Relaxed structures: In4PAsSb2

One point defect at a time was put into In4PAsSb2: As vacancy; As-on-Sb antisite. The perfect cell has 32 atoms. Its lattice was held, and the atoms relaxed.

A neutral As vacancy in In4PAsSb2 (I-42m), 32-atom cell, relaxed in r2SCAN:
{"group": "F222", "cell": {"a": 12.552, "b": 12.552, "c": 25.184}, "sites": [["As", "4b", 0, 0, 0.5], ["As", "4c", 0.25, 0.25, 0.25], ["As", "4d", 0.25, 0.25, 0.75], ["In", "16k", 0.1179, 0.1375, 0.4407], ["In", "16k", 0.1204, 0.1302, 0.6895], ["In", "16k", 0.1217, 0.1194, 0.1926], ["In", "16k", 0.1391, 0.0978, 0.9571], ["P", "8g", 0, 0, 0.2536], ["P", "8h", 0.25, 0.25, 0.0029], ["Sb", "16k", 0.0135, 0.2262, 0.8811], ["Sb", "16k", 0.2419, 0.005, 0.3753]]}

A neutral As vacancy in In4PAsSb2 (I-42m), 32-atom cell, relaxed in PBEsol:
{"group": "F222", "cell": {"a": 12.491, "b": 12.491, "c": 25.046}, "sites": [["As", "4b", 0, 0, 0.5], ["As", "4c", 0.25, 0.25, 0.25], ["As", "4d", 0.25, 0.25, 0.75], ["In", "16k", 0.1186, 0.1374, 0.4406], ["In", "16k", 0.1204, 0.1304, 0.6893], ["In", "16k", 0.1218, 0.1189, 0.1928], ["In", "16k", 0.1364, 0.0977, 0.9581], ["P", "8g", 0, 0, 0.254], ["P", "8h", 0.25, 0.25, 0.0027], ["Sb", "16k", 0.0132, 0.2256, 0.8814], ["Sb", "16k", 0.2431, 0.0038, 0.3759]]}

A neutral As vacancy in In4PAsSb2 (I-42m), 32-atom cell, relaxed in r2SCAN+D3(BJ)-ATM:
{"group": "F222", "cell": {"a": 12.503, "b": 12.503, "c": 25.066}, "sites": [["As", "4b", 0, 0, 0.5], ["As", "4c", 0.25, 0.25, 0.25], ["As", "4d", 0.25, 0.25, 0.75], ["In", "16k", 0.1179, 0.1378, 0.4407], ["In", "16k", 0.1202, 0.1308, 0.6893], ["In", "16k", 0.1219, 0.119, 0.1928], ["In", "16k", 0.1385, 0.0967, 0.9576], ["P", "8g", 0, 0, 0.254], ["P", "8h", 0.25, 0.25, 0.0026], ["Sb", "16k", 0.0135, 0.2251, 0.8814], ["Sb", "16k", 0.2417, 0.0047, 0.3755]]}

A neutral As-on-Sb antisite in In4PAsSb2 (I-42m), 32-atom cell, relaxed in r2SCAN:
{"group": "I-4", "cell": {"a": 8.876, "c": 25.184}, "sites": [["As", "2d", 0, 0.5, 0.75], ["As", "8g", 0.2474, 0.2523, 0.6261], ["In", "8g", 0.0051, 0.7396, 0.6859], ["In", "8g", 0.0056, 0.2517, 0.9327], ["In", "8g", 0.0059, 0.751, 0.182], ["In", "8g", 0.0062, 0.2469, 0.4305], ["P", "8g", 0.2468, 0.7471, 0.6262], ["Sb", "2a", 0, 0, 0], ["Sb", "2b", 0, 0, 0.5], ["Sb", "2c", 0, 0.5, 0.25], ["Sb", "4e", 0, 0, 0.2501], ["Sb", "4f", 0, 0.5, 0.0022]]}

A neutral As-on-Sb antisite in In4PAsSb2 (I-42m), 32-atom cell, relaxed in PBEsol:
{"group": "I-4", "cell": {"a": 8.832, "c": 25.046}, "sites": [["As", "2d", 0, 0.5, 0.75], ["As", "8g", 0.2475, 0.2522, 0.6261], ["In", "8g", 0.0053, 0.7396, 0.6858], ["In", "8g", 0.0058, 0.2517, 0.9327], ["In", "8g", 0.0062, 0.751, 0.1819], ["In", "8g", 0.0065, 0.2469, 0.4304], ["P", "8g", 0.2468, 0.7471, 0.6262], ["Sb", "2a", 0, 0, 0], ["Sb", "2b", 0, 0, 0.5], ["Sb", "2c", 0, 0.5, 0.25], ["Sb", "4e", 0, 0, 0.2502], ["Sb", "4f", 0, 0.5, 0.0023]]}

A neutral As-on-Sb antisite in In4PAsSb2 (I-42m), 32-atom cell, relaxed in r2SCAN+D3(BJ)-ATM:
{"group": "I-4", "cell": {"a": 8.841, "c": 25.066}, "sites": [["As", "2d", 0, 0.5, 0.75], ["As", "8g", 0.2474, 0.2523, 0.6261], ["In", "8g", 0.0051, 0.7395, 0.6859], ["In", "8g", 0.0055, 0.2519, 0.9327], ["In", "8g", 0.0059, 0.751, 0.1819], ["In", "8g", 0.0062, 0.2468, 0.4304], ["P", "8g", 0.2467, 0.747, 0.6262], ["Sb", "2a", 0, 0, 0], ["Sb", "2b", 0, 0, 0.5], ["Sb", "2c", 0, 0.5, 0.25], ["Sb", "4e", 0, 0, 0.2502], ["Sb", "4f", 0, 0.5, 0.0023]]}
